Relaxed structures: Pt5Pd7

In Pt5Pd7, every Pd atom was replaced by Ni or Cu. Each began in the structure of Pt5Pd7, and the atoms and the lattice relaxed within its symmetry.

Pt5Cu7 (Cm), held on the lattice of Pt5Pd7, relaxed in PBEsol (VASP):
{"group": "Cm", "cell": {"a": 11.662, "b": 3.894, "c": 8.679, "beta": 116.53}, "sites": [["Cu", "2a", 0.001, 0.5, 0.5045], ["Cu", "2a", 0.0821, 0, 0.7485], ["Cu", "2a", 0.1673, 0, 0.4994], ["Cu", "2a", 0.2506, 0, 0.2521], ["Cu", "2a", 0.3352, 0.5, 0.5021], ["Cu", "2a", 0.4145, 0, 0.7467], ["Cu", "2a", 0.4993, 0.5, 0.9999], ["Pt", "2a", 0.0888, 0.5, 0.2589], ["Pt", "2a", 0.1586, 0.5, 0.9937], ["Pt", "2a", 0.2482, 0.5, 0.7395], ["Pt", "2a", 0.3336, 0, 0.9988], ["Pt", "2a", 0.4169, 0.5, 0.2597]]}
